Relaxed structures: HCoO2

Films of HCoO2 were cut with (10-10) or (11-20) faces. Each has the bulk's composition, and bare surfaces. The in-plane lattice was held at the bulk's, and all atoms relaxed.

The (10-10) surface of HCoO2 (R-3m), 8.2 Å film, relaxed in r2SCAN:
40
Lattice="12.9188 0 0 0 2.8475 0 0 0 20.398" pbc="T T F"
O 11.798 1.424 6.16
H 10.831 1.424 6.422
Co 4.321 1.424 6.67
O 0.838 0 6.844
O 9.343 1.424 6.913
H 1.77 0 7.134
O 3.451 0 7.213
Co 12.808 1.424 7.603
Co 8.631 0 7.751
O 5.273 1.424 8.174
H 6.645 1.424 8.491
O 11.915 0 8.552
O 7.656 1.424 8.617
H 10.925 0 8.776
Co 4.322 0 8.992
O 0.917 1.424 9.31
O 9.526 0 9.368
H 1.933 1.424 9.484
O 3.367 1.424 9.775
Co 12.904 0 10.178
Co 8.627 1.424 10.22
O 5.245 0 10.623
H 6.68 0 10.914
O 12.005 1.424 11.03
O 7.695 0 11.088
Co 4.29 1.424 11.406
H 10.606 1.424 11.622
O 0.957 0 11.781
O 9.616 1.424 11.846
H 1.967 0 11.907
O 3.34 0 12.224
Co 12.9 1.424 12.647
Co 8.724 0 12.795
O 5.161 1.424 13.185
H 6.842 1.424 13.264
O 12.189 0 13.485
O 7.775 1.424 13.554
Co 4.291 0 13.728
H 10.7 0 13.976
O 9.733 0 14.238

The (10-10) surface of HCoO2 (R-3m), 8.2 Å film, relaxed in PBEsol:
40
Lattice="12.8665 0 0 0 2.8475 0 0 0 20.398" pbc="T T F"
O 11.81 1.424 6.316
H 10.806 1.424 6.505
Co 4.307 1.424 6.665
O 9.287 1.424 6.735
O 0.862 0 7.014
O 3.453 0 7.218
H 1.829 0 7.257
Co 8.615 0 7.58
Co 12.789 1.424 7.774
O 5.257 1.424 8.186
H 6.601 1.424 8.349
O 7.652 1.424 8.446
O 11.892 0 8.69
H 10.844 0 8.876
Co 4.317 0 8.983
O 9.492 0 9.241
O 0.919 1.424 9.471
H 1.985 1.424 9.598
O 3.364 1.424 9.761
Co 8.594 1.424 10.072
Co 12.85 0 10.326
O 5.213 0 10.637
H 6.593 0 10.8
O 7.658 0 10.927
O 11.952 1.424 11.157
Co 4.26 1.424 11.415
H 10.6 1.424 11.522
O 9.552 1.424 11.708
O 0.926 0 11.952
H 1.977 0 12.049
O 3.32 0 12.212
Co 8.655 0 12.624
Co 12.83 1.424 12.818
H 6.748 1.424 13.141
O 5.125 1.424 13.18
O 7.716 1.424 13.384
Co 4.27 0 13.733
O 12.157 0 13.663
H 10.638 0 13.893
O 9.635 0 14.081

The (10-10) surface of HCoO2 (R-3m), 8.2 Å film, relaxed in r2SCAN+rVV10:
40
Lattice="12.91 0 0 0 2.8389 0 0 0 20.398" pbc="T T F"
O 11.78 1.419 6.164
H 10.813 1.419 6.432
Co 4.305 1.419 6.677
O 0.832 0 6.843
O 9.334 1.419 6.926
H 1.764 0 7.143
O 3.434 0 7.232
Co 12.792 1.419 7.604
Co 8.62 0 7.765
O 5.265 1.419 8.177
H 6.634 1.419 8.506
O 11.899 0 8.552
O 7.645 1.419 8.633
H 10.906 0 8.785
Co 4.315 0 8.995
O 0.918 1.419 9.3
O 9.521 0 9.378
H 1.934 1.419 9.48
O 3.36 1.419 9.78
Co 12.895 0 10.168
Co 8.622 1.419 10.23
O 5.247 0 10.618
H 6.673 0 10.918
O 11.996 1.419 11.02
O 7.689 0 11.098
Co 4.292 1.419 11.403
H 10.61 1.419 11.613
O 0.962 0 11.764
O 9.618 1.419 11.846
H 1.973 0 11.892
O 3.342 0 12.221
Co 12.896 1.419 12.633
Co 8.725 0 12.794
O 5.173 1.419 13.166
H 6.843 1.419 13.255
O 12.183 0 13.472
O 7.774 1.419 13.555
Co 4.301 0 13.721
H 10.703 0 13.966
O 9.736 0 14.234

The (11-20) surface of HCoO2 (R-3m), 11.4 Å film, spin-polarized, relaxed in r2SCAN:
32
Lattice="4.6094 0.0062 0 -1.7653 4.6053 0 0 0 22.9662" pbc="T T F"
H 2.305 0.003 6.461
O 3.381 0.537 6.487
Co -0.883 2.303 6.539
O -0.537 4.075 6.487
Co 0 0 7.881
O 0.34 1.846 8.001
H 1.422 2.306 8.023
O 2.504 2.766 8.001
H 2.305 0.003 9.326
O 3.427 0.435 9.333
O -0.583 4.177 9.333
Co -0.883 2.303 9.364
Co 0 0 10.761
O 0.303 1.875 10.781
H 1.422 2.306 10.778
O 2.541 2.737 10.781
H 2.305 0.003 12.188
O 3.423 0.434 12.185
Co -0.883 2.303 12.205
O -0.579 4.178 12.185
Co 0 0 13.603
O 0.3 1.874 13.633
H 1.422 2.306 13.64
O 2.544 2.738 13.633
H 2.305 0.003 14.943
O 3.387 0.463 14.965
O -0.543 4.149 14.965
Co -0.883 2.303 15.085
Co 0 0 16.428
O 0.346 1.772 16.479
H 1.422 2.306 16.505
O 2.498 2.839 16.479

The (11-20) surface of HCoO2 (R-3m), 11.4 Å film, spin-polarized, relaxed in PBEsol (doubtful):
32
Lattice="4.5931 0 0 -1.7653 4.6052 0 0 0 22.9662" pbc="T T F"
H 2.297 0 6.548
O 3.38 0.538 6.536
O -0.552 4.068 6.536
Co -0.883 2.303 6.577
Co 0 0 7.878
O 0.326 1.845 7.998
H 1.414 2.303 8.011
O 2.502 2.761 7.998
H 2.297 0 9.339
O 3.422 0.433 9.341
O -0.595 4.172 9.341
Co -0.883 2.303 9.355
Co 0 0 10.763
O 0.29 1.87 10.778
H 1.414 2.303 10.775
O 2.538 2.736 10.778
H 2.297 0 12.191
O 3.42 0.433 12.188
Co -0.883 2.303 12.203
O -0.593 4.172 12.188
Co 0 0 13.611
O 0.288 1.87 13.625
H 1.414 2.303 13.627
O 2.54 2.736 13.625
H 2.297 0 14.956
O 3.385 0.458 14.968
O -0.557 4.147 14.968
Co -0.883 2.303 15.089
Co 0 0 16.39
O 0.33 1.765 16.43
H 1.414 2.303 16.418
O 2.498 2.84 16.43

The (11-20) surface of HCoO2 (R-3m), 11.4 Å film, spin-polarized, relaxed in r2SCAN+rVV10:
32
Lattice="4.6049 0.0098 0 -1.76 4.5914 0 0 0 22.9662" pbc="T T F"
H 2.302 0.005 6.473
O 3.379 0.535 6.497
Co -0.88 2.296 6.547
O -0.534 4.067 6.497
Co 0 0 7.89
O 0.341 1.842 8.01
H 1.422 2.301 8.033
O 2.504 2.759 8.01
H 2.302 0.005 9.332
O 3.423 0.436 9.338
O -0.578 4.165 9.338
Co -0.88 2.296 9.369
Co 0 0 10.763
O 0.305 1.871 10.783
H 1.422 2.301 10.781
O 2.539 2.731 10.783
H 2.302 0.005 12.186
O 3.419 0.435 12.183
Co -0.88 2.296 12.203
O -0.575 4.166 12.183
Co 0 0 13.597
O 0.302 1.87 13.628
H 1.422 2.301 13.634
O 2.543 2.731 13.628
H 2.302 0.005 14.933
O 3.384 0.463 14.956
O -0.539 4.138 14.956
Co -0.88 2.296 15.077
Co 0 0 16.419
O 0.346 1.771 16.469
H 1.422 2.301 16.493
O 2.499 2.83 16.469
